Relaxed structures: MnFe

One point defect at a time was put into MnFe: Mn vacancy; Fe-on-Mn antisite; B interstitial. The perfect cell has 32 atoms. Its lattice was held, and the atoms relaxed.

A neutral Fe-on-Mn antisite in MnFe (Pm-3m), 32-atom cell, spin-polarized, relaxed in LDA:
{"group": "Fm-3m", "cell": {"a": 10.966}, "sites": [["Fe", "4a", 0, 0, 0], ["Fe", "32f", 0.1248, 0.1248, 0.1248], ["Fe", "32f", 0.1251, 0.1251, 0.3749], ["Mn", "4b", 0, 0, 0.5], ["Mn", "8c", 0.25, 0.25, 0.25], ["Mn", "24d", 0, 0.25, 0.25], ["Mn", "24e", 0, 0, 0.2509]]}
